Relaxed structures: TaN

The outermost plane of Ta on both faces of a (11-20) film of TaN was replaced by V, Mo or W. The film has 12 atoms in its cell. They relaxed, at the in-plane lattice that an earlier step gave it.

A (11-20) film of TaN, about 9 Å thick, relaxed in PBE (VASP):
12
Lattice="2.8978 0 0 0 5.109 0 0 0 20.3774" pbc="T T F"
N 0 0.728 6.646
Ta 1.449 4.368 6.584
Ta 1.449 1.699 7.937
N 0 3.392 7.958
N 0 0.871 9.457
Ta 1.449 4.268 9.455
Ta 1.449 1.714 10.923
N 0 3.426 10.921
N 0 0.838 12.42
Ta 1.449 4.253 12.441
N 0 3.283 13.731
Ta 1.449 1.814 13.793

A (11-20) film of TaN, about 9 Å thick, with V for the outermost Ta, spin-polarized, relaxed in PBE (VASP):
12
Lattice="2.8978 0 0 0 5.109 0 0 0 20.1969" pbc="T T F"
N 0 0.662 6.61
V 1.449 4.427 6.675
Ta 1.449 1.706 7.826
N 0 3.395 7.887
N 0 0.875 9.365
Ta 1.449 4.262 9.372
Ta 1.449 1.707 10.825
N 0 3.429 10.832
N 0 0.841 12.31
Ta 1.449 4.26 12.37
V 1.449 1.872 13.521
N 0 3.217 13.587

A (11-20) film of TaN, about 9 Å thick, with Mo for the outermost Ta, relaxed in PBE (VASP):
12
Lattice="2.8978 0 0 0 5.109 0 0 0 20.1969" pbc="T T F"
N 0 0.7 6.563
Mo 1.449 4.367 6.609
Ta 1.449 1.721 7.814
N 0 3.386 7.929
N 0 0.879 9.359
Ta 1.449 4.274 9.373
Ta 1.449 1.72 10.824
N 0 3.433 10.838
N 0 0.831 12.267
Ta 1.449 4.275 12.383
Mo 1.449 1.812 13.587
N 0 3.255 13.634

A (11-20) film of TaN, about 9 Å thick, with W for the outermost Ta, relaxed in PBE (VASP):
12
Lattice="2.8978 0 0 0 5.109 0 0 0 20.1969" pbc="T T F"
N 0 0.688 6.549
W 1.449 4.354 6.598
Ta 1.449 1.721 7.809
N 0 3.395 7.914
N 0 0.885 9.356
Ta 1.449 4.283 9.38
Ta 1.449 1.729 10.817
N 0 3.44 10.841
N 0 0.841 12.283
Ta 1.449 4.275 12.387
W 1.449 1.799 13.599
N 0 3.243 13.647
